Relaxed structures: HfTaSe2Te2

In a sheet of HfTaSe2Te2, every Ta atom was replaced by V, Nb, Mo or W. Each began in the structure of HfTaSe2Te2, and the atoms and the in-plane lattice relaxed within its symmetry.

A sheet of HfTaSe2Te2, relaxed in PBEsol (VASP):
6
Lattice="3.6519 0 0 0 6.3268 0 0 0 16.4791" pbc="T T F"
Te 0 2.123 6.529
Te 1.826 5.254 6.513
Hf 0 0.001 8.436
Ta 1.826 3.166 8.373
Se 0 4.167 9.927
Se 1.826 1.107 9.957

A sheet of HfVSe2Te2, spin-polarized, relaxed in PBEsol (VASP):
6
Lattice="3.6241 0 0 0 6.2436 0 0 0 16.4149" pbc="T T F"
Te 1.812 5.165 6.49
Te 0 2.138 6.557
V 1.812 3.143 8.341
Hf 0 6.236 8.45
Se 0 4.042 9.812
Se 1.812 1.13 9.904

A sheet of HfNbSe2Te2, relaxed in PBEsol (VASP):
6
Lattice="3.6403 0 0 0 6.3139 0 0 0 16.4785" pbc="T T F"
Te 0 2.112 6.519
Te 1.82 5.25 6.503
Hf 0 0.001 8.449
Nb 1.82 3.166 8.373
Se 0 4.164 9.937
Se 1.82 1.092 9.969

A sheet of HfWSe2Te2, unstable to distortion according to a learned potential, relaxed in PBEsol (VASP):
6
Lattice="3.5681 0 0 0 6.1425 0 0 0 16.4658" pbc="T T F"
Te 0 2.064 6.526
Te 1.784 5.099 6.464
W 1.784 3.105 8.343
Hf 0 6.14 8.45
Se 0 4.002 9.937
Se 1.784 1.088 9.991

A sheet of HfVSe2Te2, held on the lattice of HfTaSe2Te2, spin-polarized, relaxed in PBEsol (VASP):
6
Lattice="3.6523 0 0 0 6.3273 0 0 0 16.4791" pbc="T T F"
Te 1.826 5.229 6.539
Te 0 2.164 6.603
V 1.826 3.187 8.371
Hf 0 6.317 8.483
Se 0 4.1 9.825
Se 1.826 1.149 9.913
